Magnetic moments of Y2Zn2MnO7 (P-421m)

The starting structure is that of Be2Y2GeO7 (P-421m), with Ge replaced by Mn, and Be replaced by Zn.

VASP relaxed the atoms and the lattice in PBE+U, with PBE PAW potentials (O, Mn_pv, Zn, Y_sv), a 520 eV cutoff, Gaussian smearing of 0.05 eV, U = 3.9 eV on Mn d and 3×3×4 k-points along the computed cell's own vectors. r2SCAN was run once at that geometry, with no U, from the same starting spins. The spins are collinear and spin–orbit coupling is left out, so no moment has an orbital part. An atom's moment is the part within a sphere round it, so the atoms' moments needn't add up to the cell's. In a test, such moments on V to Ni lay typically 0.2 to 0.4 μB from measured ordered moments. In a test, a search of spin orders like the one below ended with antiparallel spins for three in four known antiferromagnets, and with parallel ones for seven in eight ferromagnets.

Computing times, on virtual CPUs of a shared server
Method | k-points | Work | Runs | Total CPU time
PBE+U (VASP) | 3×3×4 | 1 cell of 24 atoms, relaxed | 3 | 44 min
r2SCAN (VASP) | 3×3×4 | 1 cell of 24 atoms, fixed geometry | 1 | 39 min
A total includes any relaxation, mostly from another method's geometry, and further runs for band edges, spin states, other properties or references, whose cells and meshes can differ.

A machine-learned potential finds that the relaxed structure, once disturbed, distorts and gains about 54 meV per atom or more. The PBE+U formation energy is against the pure elements, each relaxed by the same method but with no U on Mn. It includes the fitted corrections of Wang et al. (2021) that the Materials Project uses: −0.687 eV for each O and −1.668 eV for each Mn. In a test on known compounds, such values lay typically 0.05 eV per atom from measured enthalpies, and over 0.18 in one case of ten. It doesn't show whether the crystal is stable against other compounds.

The crystal is tetragonal, P-421m (No. 113), with a = 7.613 Å, c = 5.401 Å. These and the sites are of the conventional cell, and the computed one has 24 atoms.

Element | Site | Position | Spin moment in PBE+U (μB) | Spin moment in r2SCAN (μB)
O | 2c | 1/2, 0, 0.2323 | −0.02 | −0.01
O | 4e | 0.1392, 0.3608, 0.3338 | 0.00 | 0.00
O | 8f | 0.0918, 0.1451, 0.7705 | −0.02 | 0.03
Mn | 2a | 0, 0, 0 | 2.99 | 2.75
Zn | 4e | 0.6437, 0.1437, 0.0168 | 0.00 | 0.00
Y | 4e | 0.3417, 0.1583, 0.5115 | 0.02 | 0.02

Net spin moment of the 24-atom cell: PBE+U gives 6.00 μB, r2SCAN gives 6.00 μB
Formation energy: PBE+U gives −2.564 eV/atom
Volume: PBE+U gives 13.04 Å³ per atom

In PBE+U the state given has parallel spins, and a gap at the computed k-points. Its spins started with sizes of 5 μB on Mn. The crystal was first relaxed from a start with parallel spins, and one other pattern of signs was then tried at that geometry. The first state is the one given. The other had antiparallel spins that cancel, and lay 2 meV per atom of Mn above it. So small a difference leaves the true order open. The relaxation kept the symmetry of the atoms and their starting spins. Any distortions of under 0.02 Å were then averaged out.